Tetragonal CsBa2F5 from first principles

CsBa2F5 was derived from CsPb2F5 (I4/mmm) by replacing Pb by Ba.

How was it computed?
Our DFT code relaxed the cell in r2SCAN, with our DFT code's soft PAW datasets, plane waves to 500 eV, Gaussian smearing of 0.02 eV. That geometry also served for the hybrid HSE06 (VASP). A copy was also relaxed with PBEsol (our DFT code).

Computing times, on virtual CPUs of a shared AMD EPYC server
Method | k-points | One run
r2SCAN (our DFT code) | 6×6×6 | 40 s on 1 CPU
PBEsol (our DFT code) | 6×6×6 | 34 s on 1 CPU
r2SCAN+rVV10+SOC (our DFT code) | 6×6×6 | 53 s on 1 CPU
HISS (our DFT code) | 3×3×3 | 30 s on 1 CPU
HSE06 (VASP) | 3×3×3 | not given
HSE06+BSE (VASP) | 5×5×5 | not given
One run is the wall time to compute the 8-atom cell from scratch, at fixed geometry with those k-points, plus any analysis of its bands, orbitals and charges, which differs between methods. The time of a method with +BSE in its name includes its semilocal bands and screening, but not the run whose gap it borrows.

A machine-learned potential finds that this structure, once disturbed, distorts and gains at least 76 meV per atom.

What does the calculation predict?
Band gap (eV): r2SCAN gives 6.65, HSE06 gives 7.83, PBEsol gives 5.84
Formation energy (eV/atom): r2SCAN gives −3.700, PBEsol gives −3.448
Volume per atom (Å³): r2SCAN gives 22.05, PBEsol gives 21.93
Harmonic-mean electron mass (m_e): r2SCAN gives 0.502, PBEsol gives 0.485

In r2SCAN the gap is indirect; the valence edge is mainly F p; the conduction edge is mainly Ba s and Cs s. SOGGA11 in the program VASP has no result, as it relaxes the parent to another structure. Excitons were added by the Bethe-Salpeter equation (HSE06+BSE, in VASP), on PBEsol bands moved rigidly to the gap of HSE06. In tests, such excitons' binding energies lay up to 35% above those of published calculations. The ions are held still. In a polar crystal their screening weakens the real binding, at times severalfold if it is well under 1 eV. The equation's k-mesh and limited bands can put its refractive index 5% off, or 10% near the absorption edge. HSE06's gap is often 1 to 3 eV too narrow in a wide-gap crystal, and about 1 eV in a thin film, which puts the excitons too low by as much, and an index up to 15% too high. In HSE06+BSE, the lowest direct exciton's binding energy is 1.13 eV, the lowest bright exciton's energy is 6.87 eV and the mean refractive index at 589 nm is 1.58. The binding energy counts from the smallest direct gap, and that exciton is bright.

What is known of its stability?
At 0 K, r2SCAN finds it unstable, with imaginary vibration at the zone centre (down to 69i cm⁻¹).

Where are the atoms?
The crystal is tetragonal (I4/mmm). Its primitive cell in JSON:
{"lattice_angstrom": [[-4.9942, 0.0, 0.0], [0.0, 0.0, -4.9942], [2.4971, -7.0731, 2.4971]], "species": ["F", "F", "F", "F", "F", "Cs", "Ba", "Ba"], "fractional": [[0.5, 0.5, 0.0], [0.8509, 0.3509, 0.7018], [0.1491, 0.6491, 0.2982], [0.3509, 0.8509, 0.7018], [0.6491, 0.1491, 0.2982], [0.0, 0.0, 0.0], [0.676, 0.676, 0.3519], [0.324, 0.324, 0.6481]]}